Relaxed structures: Sc2AlN3

A uniaxial stress strained Sc2AlN3 along [001]. Positive strain is tensile. The atoms and the rest of the lattice relaxed, so that the only stress is the imposed one.

Sc2AlN3 (I4/mmm), relaxed in revPBE (VASP):
{"group": "I4/mmm", "cell": {"a": 3.146, "c": 13.139}, "sites": [["Al", "2b", 0, 0, 0.5], ["N", "2a", 0, 0, 0], ["N", "4e", 0, 0, 0.3412], ["Sc", "4e", 0, 0, 0.1622]]}

Sc2AlN3 (I4/mmm), +1.5% uniaxial strain along [001], relaxed in PBEsol (Quantum ESPRESSO):
{"group": "I4/mmm", "cell": {"a": 3.083, "c": 13.154}, "sites": [["Al", "2b", 0, 0, 0.5], ["N", "2a", 0, 0, 0], ["N", "4e", 0, 0, 0.34], ["Sc", "4e", 0, 0, 0.1625]]}

Sc2AlN3 (I4/mmm), +1.5% uniaxial strain along [001], relaxed in revPBE (VASP):
{"group": "I4/mmm", "cell": {"a": 3.134, "c": 13.337}, "sites": [["Al", "2b", 0, 0, 0.5], ["N", "2a", 0, 0, 0], ["N", "4e", 0, 0, 0.3412], ["Sc", "4e", 0, 0, 0.1616]]}

Sc2AlN3 (I4/mmm), +3% uniaxial strain along [001], relaxed in PBEsol (Quantum ESPRESSO):
{"group": "I4/mmm", "cell": {"a": 3.073, "c": 13.348}, "sites": [["Al", "2b", 0, 0, 0.5], ["N", "2a", 0, 0, 0], ["N", "4e", 0, 0, 0.3401], ["Sc", "4e", 0, 0, 0.162]]}

Sc2AlN3 (I4/mmm), +3% uniaxial strain along [001], relaxed in revPBE (VASP):
{"group": "I4/mmm", "cell": {"a": 3.122, "c": 13.534}, "sites": [["Al", "2b", 0, 0, 0.5], ["N", "2a", 0, 0, 0], ["N", "4e", 0, 0, 0.3415], ["Sc", "4e", 0, 0, 0.1609]]}

Sc2AlN3 (I4/mmm), +4.5% uniaxial strain along [001], relaxed in PBEsol (Quantum ESPRESSO):
{"group": "I4/mmm", "cell": {"a": 3.064, "c": 13.543}, "sites": [["Al", "2b", 0, 0, 0.5], ["N", "2a", 0, 0, 0], ["N", "4e", 0, 0, 0.3403], ["Sc", "4e", 0, 0, 0.1615]]}

Sc2AlN3 (I4/mmm), +4.5% uniaxial strain along [001], relaxed in revPBE (VASP):
{"group": "I4/mmm", "cell": {"a": 3.112, "c": 13.731}, "sites": [["Al", "2b", 0, 0, 0.5], ["N", "2a", 0, 0, 0], ["N", "4e", 0, 0, 0.3419], ["Sc", "4e", 0, 0, 0.1602]]}

Sc2AlN3 (I4/mmm), +4.5% uniaxial strain along [001], other dimensions held, relaxed in PBEsol (Quantum ESPRESSO):
{"group": "I4/mmm", "cell": {"a": 3.095, "c": 13.543}, "sites": [["Al", "2b", 0, 0, 0.5], ["N", "2a", 0, 0, 0], ["N", "4e", 0, 0, 0.3407], ["Sc", "4e", 0, 0, 0.1612]]}

Sc2AlN3 (I4/mmm), +4.5% uniaxial strain along [001], other dimensions held, relaxed in revPBE (VASP):
{"group": "I4/mmm", "cell": {"a": 3.146, "c": 13.731}, "sites": [["Al", "2b", 0, 0, 0.5], ["N", "2a", 0, 0, 0], ["N", "4e", 0, 0, 0.3425], ["Sc", "4e", 0, 0, 0.1597]]}
